Relaxed structures: Sr2SnTiO6

In Sr2SnTiO6, every Sr atom was replaced by Mg, Ba or Pb. Each began in the structure of Sr2SnTiO6, and the atoms and the lattice relaxed within its symmetry.

Mg2SnTiO6 (P4/mmm), unstable to distortion according to a learned potential, relaxed in PBE (GPAW):
{"group": "P4/mmm", "cell": {"a": 3.939, "c": 7.839}, "sites": [["Mg", "2h", 0.5, 0.5, 0.2736], ["O", "2e", 0, 0.5, 0.5], ["O", "2f", 0, 0.5, 0], ["O", "2g", 0, 0, 0.2595], ["Sn", "1a", 0, 0, 0], ["Ti", "1b", 0, 0, 0.5]]}

Ba2SnTiO6 (P4/mmm), unstable to distortion according to a learned potential, relaxed in PBE (GPAW):
{"group": "P4/mmm", "cell": {"a": 4.11, "c": 8.182}, "sites": [["Ba", "2h", 0.5, 0.5, 0.2575], ["O", "2e", 0, 0.5, 0.5], ["O", "2f", 0, 0.5, 0], ["O", "2g", 0, 0, 0.2591], ["Sn", "1a", 0, 0, 0], ["Ti", "1b", 0, 0, 0.5]]}

Ba2SnTiO6 (P4/mmm), held on the lattice of Sr2SnTiO6, relaxed in PBE (GPAW):
{"group": "P4/mmm", "cell": {"a": 4.03, "c": 8.026}, "sites": [["Ba", "2h", 0.5, 0.5, 0.2568], ["O", "2e", 0, 0.5, 0.5], ["O", "2f", 0, 0.5, 0], ["O", "2g", 0, 0, 0.2585], ["Sn", "1a", 0, 0, 0], ["Ti", "1b", 0, 0, 0.5]]}
